Relaxed structures: SrSb2Se4

In SrSb2Se4, one Se atom in 16 (4-fold site) was replaced by P, Te or I. All runs used one cell of 28 atoms, in which the atoms and the lattice relaxed.

P substituting for Se (4-fold site) in SrSb2Se4 (Fdd2), 1 in 16, relaxed in r2SCAN:
28
Lattice="0.1425 0.0661 -9.0414 -6.6882 -6.9452 0.1481 -6.5832 6.8432 0.0519" pbc="T T T"
Sr 0.006 0.039 -8.731
Se -8.689 -4.514 -8.159
Sb -4.725 1.442 -8.108
Sb -8.101 -1.091 -7.991
Se -7.524 1.397 -7.27
Se -5.679 -1.606 -7.235
Sr -9.747 3.483 -6.461
Se -1.675 -0.653 -6.069
Se -11.461 0.985 -5.989
Sb -8.424 -4.656 -5.555
Sb -11.362 -1.687 -5.557
Se -4.254 2.208 -5.072
Se -8.863 -1.914 -4.841
Sr -6.428 0.048 -4.442
Se -5.016 -2.656 -3.834
Se -7.875 2.793 -3.781
Sb -1.398 -1.261 -3.543
P -5.4 5.558 -3.299
Sb -11.711 1.209 -3.059
Se -7.605 -5.508 -2.4
Sr -3.293 3.473 -2.288
Se -4.698 0.472 -1.629
Se -7.905 -1.215 -1.534
Sb -5.189 -2.108 -1.27
Sb -7.971 2.42 -1.096
Se -10.84 1.328 -0.553
Se -2.436 -2.181 -0.368
Se -5.596 3.667 -0.211

P substituting for Se (4-fold site) in SrSb2Se4 (Fdd2), 1 in 16, relaxed in PBEsol:
28
Lattice="0.1071 0.0201 -8.8592 -6.3961 -6.8066 0.0892 -6.3366 6.7466 0.063" pbc="T T T"
Sr -6.291 6.687 -8.538
Se -8.169 -4.371 -8.106
Sb -4.407 1.336 -7.862
Sb -7.97 -1.164 -7.836
Se -5.492 -1.661 -7.176
Se -7.224 1.324 -7.153
Sr -9.344 3.418 -6.374
Se -1.668 -0.583 -5.999
Se -11.07 0.992 -5.913
Sb -7.866 -4.569 -5.471
Sb -4.725 5.024 -5.509
Se -4.094 2.173 -5.028
Se -8.547 -1.845 -4.855
Sr -6.21 0.068 -4.322
Se -4.858 -2.642 -3.892
Se -7.598 2.772 -3.773
Sb -1.554 -1.228 -3.388
Sb -11.141 1.223 -3.098
P -5.3 5.458 -3.07
Se -7.299 -5.368 -2.437
Sr -3.215 3.408 -2.249
Se -4.477 0.48 -1.653
Se -7.672 -1.081 -1.597
Sb -5.036 -2.101 -1.245
Sb -7.603 2.264 -1.043
Se -2.289 -2.132 -0.451
Se -10.349 1.46 -0.482
Se -5.274 3.647 -0.039

Te substituting for Se (4-fold site) in SrSb2Se4 (Fdd2), 1 in 16, relaxed in r2SCAN:
28
Lattice="0.0219 0.0121 -9.2641 -6.5047 -6.8648 0.0254 -6.5583 6.92 0.0048" pbc="T T T"
Sr -13.028 0.079 -9.169
Se -8.22 -4.313 -8.715
Se -4.736 4.364 -8.736
Sb -8.362 -1.782 -8.008
Sb -4.659 1.836 -8.015
Se -5.591 -1.51 -7.691
Se -7.407 1.634 -7.661
Sr -3.245 -3.406 -6.961
Se -1.453 -0.914 -6.422
Se -11.51 0.973 -6.409
Sb -5.112 5.309 -5.779
Sb -7.898 -5.239 -5.68
Se -8.854 -1.848 -5.379
Se -4.142 1.869 -5.367
Sr -6.543 0.057 -4.591
Se -4.808 -2.526 -4.143
Se -8.362 2.586 -4.087
Sb -1.963 -1.787 -3.396
Sb -11.159 1.87 -3.391
Se -7.408 -5.338 -3.062
Te -5.6 5.328 -2.925
Sr -9.644 -3.51 -2.193
Se -8.076 -0.834 -1.818
Se -5.064 0.944 -1.796
Sb -5.167 -1.588 -1.077
Sb -7.934 1.672 -1.069
Se -2.42 -1.789 -0.737
Se -10.7 1.947 -0.718

Te substituting for Se (4-fold site) in SrSb2Se4 (Fdd2), 1 in 16, relaxed in PBEsol:
28
Lattice="0.0283 -0.0414 -9.0482 -6.5785 -6.4759 -0.0099 -6.6338 6.5292 0.0485" pbc="T T T"
Sr -6.553 -6.503 -9.035
Se -8.359 -4.119 -8.518
Se -4.666 4.17 -8.473
Sb -8.471 -1.527 -7.879
Sb -4.675 1.524 -7.882
Se -5.683 -1.456 -7.463
Se -7.393 1.595 -7.407
Sr -3.286 -3.261 -6.89
Se -1.387 -0.961 -6.268
Se -11.713 0.904 -6.171
Sb -7.926 -4.824 -5.642
Sb -5.159 4.749 -5.645
Se -9.004 -1.763 -5.159
Se -4.105 1.672 -5.199
Sr -6.619 0.056 -4.56
Se -4.833 -2.381 -4.03
Se -8.56 2.346 -3.94
Sb -2.032 -1.531 -3.412
Sb -11.284 1.555 -3.31
Se -7.443 -5.096 -2.962
Te -5.802 4.83 -2.743
Sr -9.714 -3.316 -2.278
Se -8.095 -0.814 -1.687
Se -5.21 0.971 -1.745
Sb -5.255 -1.637 -1.114
Sb -8.012 1.803 -1.092
Se -2.504 -1.646 -0.701
Se -10.763 1.795 -0.599

I substituting for Se (4-fold site) in SrSb2Se4 (Fdd2), 1 in 16, relaxed in r2SCAN:
28
Lattice="0.1311 -0.0953 -9.3272 -6.7466 -6.6502 0.0213 -6.8351 6.7318 0.1607" pbc="T T T"
Se -8.783 -4.371 -8.73
Se -4.749 4.459 -8.201
Sb -8.603 -1.748 -7.927
Sb -4.701 1.555 -7.862
Se -5.565 -1.44 -7.742
Se -7.77 1.384 -7.646
Sr -10.015 3.396 -6.977
Se -1.153 -1.069 -6.495
Se -12.105 1.173 -6.445
Sb -7.942 -5.071 -5.783
Sb -11.987 -1.447 -5.78
Se -8.917 -1.931 -5.329
Se -4.209 1.586 -5.294
Sr -6.784 0.1 -4.453
Se -4.815 -2.401 -4.189
Se -8.752 2.46 -4.049
Sb -2.278 -1.783 -3.483
Sb -11.492 1.76 -3.254
Se -7.42 -5.162 -3.12
Sr -9.898 -3.513 -2.528
I -5.967 4.772 -2.355
Se -8.343 -0.908 -1.692
Se -5.386 1.036 -1.663
Sb -5.41 -1.512 -1.014
Sb -8.236 1.598 -0.925
Se -2.648 -1.645 -0.831
Se -11.095 1.823 -0.669
Sr -6.83 -6.56 -0.013

I substituting for Se (4-fold site) in SrSb2Se4 (Fdd2), 1 in 16, relaxed in PBEsol:
28
Lattice="0.1721 -0.1676 -9.1333 -6.6593 -6.4058 -0.0024 -6.7565 6.4953 0.2432" pbc="T T T"
Sr -6.562 -6.497 -9.106
Se -8.576 -4.283 -8.515
Se -4.646 4.168 -8.113
Sb -8.458 -1.565 -7.838
Sb -4.604 1.316 -7.782
Se -5.542 -1.55 -7.577
Se -7.534 1.291 -7.353
Sr -9.885 3.159 -6.789
Se -1.124 -1.167 -6.274
Se -11.859 0.946 -6.08
Sb -7.853 -4.811 -5.691
Sb -5.103 4.656 -5.605
Se -8.776 -1.968 -5.167
Se -4.054 1.454 -5.122
Sr -6.698 0.118 -4.383
Se -4.769 -2.318 -4.187
Se -8.645 2.363 -3.789
Sb -2.226 -1.541 -3.54
Sb -11.383 1.614 -3.147
Se -7.343 -4.996 -2.97
Sr -9.762 -3.377 -2.393
I -5.888 4.685 -2.341
Se -8.261 -0.807 -1.599
Se -5.347 1.065 -1.57
Sb -5.331 -1.57 -1.056
Sb -8.181 1.779 -0.909
Se -2.591 -1.587 -0.783
Se -10.962 1.817 -0.48
